Computed properties of CrMnCu6 (P4/mmm)

This crystal was built from CrMnNi6 (P4/mmm) by replacing Ni by Cu.

Method
The geometry is from PBEsol (VASP, 500 eV cutoff) under symmetry constraints. Values from the machine-learned potential PET-OMat-S follow a separate relaxation.

Computing times, on virtual CPUs of a shared Intel Xeon server
Method | k-points | One run
PBEsol (VASP) | 10×10×5 | 2 min on 4 CPUs
TPSS (VASP) | 10×10×5 | 15 min on 8 CPUs
PET-OMat-S | n/a | under 1 s on 1 CPU
One run is the wall time to compute the 8-atom cell from scratch, at fixed geometry with those k-points, plus any analysis of its bands, orbitals and charges, which differs between methods.

The formation energy's elemental references include antiferromagnetic fcc Mn. The orbital moments come from the runs for the magnetic anisotropy, which add spin-orbit coupling to each method's collinear density on a finer k-mesh than the one listed (in the first method, 18×18×9), with the spins along the crystal's main axis of symmetry. The element is Mn. Such a moment is a mean over its atoms, is positive along an atom's spin, and counts only what lies near the atom, in a way that differs between programs. In tests, PBEsol's were about right for Ni, but 25 to 40% below the measured ones for Fe and Co. Bulk CrMnCu6 was computed with parallel spins. At its relaxed geometry under PBEsol, one antiparallel start ends about 20 meV per magnetic atom lower, so the moment, gap and stability given are not the ground state's.

Structure
The crystal is tetragonal (P4/mmm). Its primitive cell in fractional coordinates:
a, b, c = 3.651, 3.651, 7.294 Å; α, β, γ = 90°, 90°, 90°
Cr 0 0 0
Mn 0 0 0.5
Cu 0.5 0.5 0
Cu 0.5 0.5 0.5
Cu 0 0.5 0.2524
Cu 0 0.5 0.7476
Cu 0.5 0 0.2524
Cu 0.5 0 0.7476

Properties
Property | PBEsol | PET-OMat-S
Formation energy (eV/atom) | 0.226 | 0.165
Spin moment per atom (μB) | 1.01 | n/a
Volume per atom (Å³) | 12.15 | 12.61
Orbital moment of the most magnetic element (μB) | 0.012 | n/a

It has no band gap in PBEsol.

Stability
At 0 K, PET-OMat-S finds no imaginary vibration in a supercell of 32 atoms. In PBEsol it is unstable against its elements.